Relaxed structures: Sc4InN5

Biaxial strain was applied to Sc4InN5 in the (0001) plane. Positive strain is tensile. Indices refer to the conventional cell of the ordered crystal (R-3m). On the cubic axes of the simpler crystal in which Sc and In aren't told apart, (0001) is of the type {111}. The atoms and the rest of the lattice relaxed, so that the only stress is the imposed one.

Sc4InN5 (R-3m), -3% biaxial strain in the (0001) plane, relaxed in PBEsol (Quantum ESPRESSO):
{"group": "R-3m", "cell": {"a": 3.097, "c": 39.369}, "sites": [["In", "3a", 0, 0, 0], ["N", "3b", 0, 0, 0.5], ["N", "6c", 0, 0, 0.1006], ["N", "6c", 0, 0, 0.2979], ["Sc", "6c", 0, 0, 0.1997], ["Sc", "6c", 0, 0, 0.4007]]}

Sc4InN5 (R-3m), +3% biaxial strain in the (0001) plane, relaxed in PBEsol (Quantum ESPRESSO):
{"group": "R-3m", "cell": {"a": 3.289, "c": 38.211}, "sites": [["In", "3a", 0, 0, 0], ["N", "3b", 0, 0, 0.5], ["N", "6c", 0, 0, 0.1004], ["N", "6c", 0, 0, 0.298], ["Sc", "6c", 0, 0, 0.1998], ["Sc", "6c", 0, 0, 0.4004]]}

Sc4InN5 (R-3m), +3% biaxial strain in the (0001) plane, other dimensions held, relaxed in PBEsol (Quantum ESPRESSO):
{"group": "R-3m", "cell": {"a": 3.289, "c": 38.779}, "sites": [["In", "3a", 0, 0, 0], ["N", "3b", 0, 0, 0.5], ["N", "6c", 0, 0, 0.1004], ["N", "6c", 0, 0, 0.298], ["Sc", "6c", 0, 0, 0.1998], ["Sc", "6c", 0, 0, 0.4005]]}
